Relaxed structures: CaCu2O3

The amount of H in CaCu2O3 was varied, by putting it in place of one O atom (4-fold site) in cells of 48, 24 and 12 atoms. In each cell the atoms and the lattice relaxed.

CaCu2O3 (Pmmn), relaxed in r2SCAN+D3(BJ) (VASP):
{"group": "Pmmn", "origin": 2, "cell": {"a": 4.07, "b": 10.111, "c": 3.485}, "sites": [["Ca", "2a", 0.25, 0.25, 0.873], ["Cu", "4e", 0.25, 0.5846, 0.628], ["O", "2b", 0.25, 0.75, 0.861], ["O", "4e", 0.25, 0.0834, 0.3951]]}

H substituting for O (4-fold site) in CaCu2O3 (Pmmn), 4.17% H, relaxed in r2SCAN (our DFT code):
{"group": "Amm2", "cell": {"a": 10.007, "b": 8.247, "c": 14.09}, "sites": [["Ca", "2a", 0, 0, 0.2252], ["Ca", "2a", 0, 0, 0.4701], ["Ca", "2a", 0, 0, 0.7248], ["Ca", "2a", 0, 0, 0.972], ["Ca", "4e", 0.5, 0.2426, 0.2753], ["Ca", "4e", 0.5, 0.2476, 0.0274], ["Cu", "4c", 0.3321, 0, 0.1507], ["Cu", "4c", 0.336, 0, 0.4136], ["Cu", "4c", 0.3379, 0, 0.6565], ["Cu", "4c", 0.3446, 0, 0.9033], ["Cu", "8f", 0.1643, 0.2497, 0.5938], ["Cu", "8f", 0.1686, 0.2481, 0.8469], ["H", "2b", 0.5, 0, 0.9368], ["O", "2b", 0.5, 0, 0.2026], ["O", "2b", 0.5, 0, 0.4745], ["O", "2b", 0.5, 0, 0.7209], ["O", "4c", 0.1618, 0, 0.1015], ["O", "4c", 0.165, 0, 0.8508], ["O", "4c", 0.1672, 0, 0.6008], ["O", "4c", 0.1709, 0, 0.3529], ["O", "4d", 0, 0.2482, 0.2908], ["O", "4d", 0, 0.2484, 0.5343], ["O", "8f", 0.335, 0.2352, 0.648], ["O", "8f", 0.3417, 0.2315, 0.9005]]}

H substituting for O (4-fold site) in CaCu2O3 (Pmmn), 4.17% H, relaxed in PBEsol (our DFT code):
{"group": "Amm2", "cell": {"a": 9.889, "b": 8.238, "c": 14.146}, "sites": [["Ca", "2a", 0, 0, 0.2248], ["Ca", "2a", 0, 0, 0.47], ["Ca", "2a", 0, 0, 0.7245], ["Ca", "2a", 0, 0, 0.9719], ["Ca", "4e", 0.5, 0.2432, 0.2759], ["Ca", "4e", 0.5, 0.2479, 0.0272], ["Cu", "4c", 0.333, 0, 0.1512], ["Cu", "4c", 0.3363, 0, 0.4143], ["Cu", "4c", 0.3384, 0, 0.6568], ["Cu", "4c", 0.3448, 0, 0.904], ["Cu", "8f", 0.1641, 0.2499, 0.5931], ["Cu", "8f", 0.168, 0.2483, 0.8465], ["H", "2b", 0.5, 0, 0.9398], ["O", "2b", 0.5, 0, 0.2061], ["O", "2b", 0.5, 0, 0.4764], ["O", "2b", 0.5, 0, 0.7227], ["O", "4c", 0.1618, 0, 0.1013], ["O", "4c", 0.1644, 0, 0.8508], ["O", "4c", 0.1669, 0, 0.6005], ["O", "4c", 0.1707, 0, 0.353], ["O", "4d", 0, 0.2482, 0.2884], ["O", "4d", 0, 0.2485, 0.5321], ["O", "8f", 0.3354, 0.2354, 0.6479], ["O", "8f", 0.3417, 0.2314, 0.9007]]}

H substituting for O (4-fold site) in CaCu2O3 (Pmmn), 4.17% H, relaxed in HSE06 (our DFT code):
{"group": "Amm2", "cell": {"a": 9.841, "b": 8.514, "c": 14.256}, "sites": [["Ca", "2a", 0, 0, 0.2318], ["Ca", "2a", 0, 0, 0.4749], ["Ca", "2a", 0, 0, 0.7303], ["Ca", "2a", 0, 0, 0.9809], ["Ca", "4e", 0.5, 0.2403, 0.2708], ["Ca", "4e", 0.5, 0.2483, 0.522], ["Cu", "4c", 0.332, 0, 0.1479], ["Cu", "4c", 0.3345, 0, 0.4125], ["Cu", "4c", 0.3393, 0, 0.6538], ["Cu", "4c", 0.3448, 0, 0.9004], ["Cu", "8f", 0.1647, 0.248, 0.5964], ["Cu", "8f", 0.1673, 0.2449, 0.849], ["H", "2b", 0.5, 0, 0.9334], ["O", "2b", 0.5, 0, 0.2024], ["O", "2b", 0.5, 0, 0.4745], ["O", "2b", 0.5, 0, 0.7196], ["O", "4c", 0.1591, 0, 0.1045], ["O", "4c", 0.1595, 0, 0.8529], ["O", "4c", 0.1657, 0, 0.6035], ["O", "4c", 0.1666, 0, 0.3559], ["O", "4d", 0, 0.2472, 0.5339], ["O", "4d", 0, 0.2491, 0.2892], ["O", "8f", 0.3372, 0.2154, 0.6464], ["O", "8f", 0.343, 0.2184, 0.8976]]}

H substituting for O (4-fold site) in CaCu2O3 (Pmmn), 8.33% H, relaxed in r2SCAN (our DFT code):
{"group": "Amm2", "cell": {"a": 9.862, "b": 8.349, "c": 7.056}, "sites": [["Ca", "2a", 0, 0, 0.4486], ["Ca", "2a", 0, 0, 0.9512], ["Ca", "4e", 0.5, 0.2478, 0.0491], ["Cu", "4c", 0.3366, 0, 0.32], ["Cu", "4c", 0.344, 0, 0.8059], ["Cu", "8f", 0.1671, 0.247, 0.6931], ["H", "2b", 0.5, 0, 0.8761], ["O", "2b", 0.5, 0, 0.4463], ["O", "4c", 0.162, 0, 0.7019], ["O", "4c", 0.1692, 0, 0.2049], ["O", "4d", 0, 0.2485, 0.0732], ["O", "8f", 0.3417, 0.227, 0.7989]]}

H substituting for O (4-fold site) in CaCu2O3 (Pmmn), 8.33% H, relaxed in PBEsol (our DFT code):
{"group": "Amm2", "cell": {"a": 9.768, "b": 8.332, "c": 7.062}, "sites": [["Ca", "2a", 0, 0, 0.4486], ["Ca", "2a", 0, 0, 0.9505], ["Ca", "4e", 0.5, 0.2477, 0.049], ["Cu", "4c", 0.3372, 0, 0.3205], ["Cu", "4c", 0.3445, 0, 0.806], ["Cu", "8f", 0.1669, 0.2475, 0.6925], ["H", "2b", 0.5, 0, 0.8807], ["O", "2b", 0.5, 0, 0.4496], ["O", "4c", 0.1616, 0, 0.7018], ["O", "4c", 0.1691, 0, 0.2048], ["O", "4d", 0, 0.2483, 0.0704], ["O", "8f", 0.3421, 0.2271, 0.7989]]}

H substituting for O (4-fold site) in CaCu2O3 (Pmmn), 8.33% H, relaxed in HSE06 (our DFT code):
{"group": "Amm2", "cell": {"a": 9.859, "b": 8.537, "c": 7.088}, "sites": [["Ca", "2a", 0, 0, 0.4565], ["Ca", "2a", 0, 0, 0.968], ["Ca", "4e", 0.5, 0.2453, 0.541], ["Cu", "4c", 0.3357, 0, 0.3104], ["Cu", "4c", 0.3434, 0, 0.8032], ["Cu", "8f", 0.1663, 0.2419, 0.699], ["H", "2b", 0.5, 0, 0.8639], ["O", "2b", 0.5, 0, 0.4322], ["O", "4c", 0.1566, 0, 0.7098], ["O", "4c", 0.1655, 0, 0.2101], ["O", "4d", 0, 0.2499, 0.5788], ["O", "8f", 0.3423, 0.2168, 0.7942]]}

H substituting for O (4-fold site) in CaCu2O3 (Pmmn), 16.7% H, relaxed in r2SCAN (our DFT code):
12
Lattice="0 0 3.4649 4.0601 0 0 0 10.0147 0" pbc="T T T"
Ca 0 0 0.401
H 0 5.007 0.791
Cu 0 3.438 1.248
Cu 0 6.576 1.248
O 2.03 3.453 1.338
O 2.03 6.561 1.338
O 0 1.694 2.09
Cu 2.03 1.7 2.129
O 0 8.321 2.09
Cu 2.03 8.315 2.129
O 2.03 0 2.898
Ca 2.03 5.007 3.086

H substituting for O (4-fold site) in CaCu2O3 (Pmmn), 16.7% H, relaxed in PBEsol (our DFT code):
12
Lattice="0 0 3.4607 4.0483 0 0 0 9.9378 0" pbc="T T T"
Ca 0 0 0.4
H 0 4.969 0.77
Cu 0 3.415 1.246
Cu 0 6.523 1.246
O 2.024 3.426 1.339
O 2.024 6.512 1.339
O 0 1.675 2.086
Cu 2.024 1.684 2.128
O 0 8.262 2.086
Cu 2.024 8.253 2.128
O 2.024 0 2.911
Ca 2.024 4.969 3.086

H substituting for O (4-fold site) in CaCu2O3 (Pmmn), 16.7% H, relaxed in r2SCAN+D3(BJ) (VASP):
12
Lattice="0 0 3.3718 4.049 0 0 0 9.7631 0" pbc="T T T"
H 0 4.882 0.542
Ca 0 0 0.619
Cu 0 3.291 1.006
Cu 0 6.472 1.006
O 2.024 3.307 1.135
O 2.024 6.456 1.135
Cu 2.024 1.703 2.222
Cu 2.024 8.06 2.222
O 0 1.74 2.25
O 0 8.023 2.25
Ca 2.024 4.882 2.82
O 2.024 0 3.024

H substituting for O (4-fold site) in CaCu2O3 (Pmmn), 16.7% H, relaxed in HSE06 (our DFT code):
12
Lattice="0 0 3.5063 4.1086 0 0 0 9.9786 0" pbc="T T T"
Ca 0 0 0.339
H 0 4.989 0.817
Cu 0 3.431 1.298
Cu 0 6.548 1.298
O 2.054 3.448 1.391
O 2.054 6.531 1.391
O 0 1.657 2.079
Cu 2.054 1.68 2.126
O 0 8.322 2.079
Cu 2.054 8.299 2.126
O 2.054 0 2.929
Ca 2.054 4.989 3.165
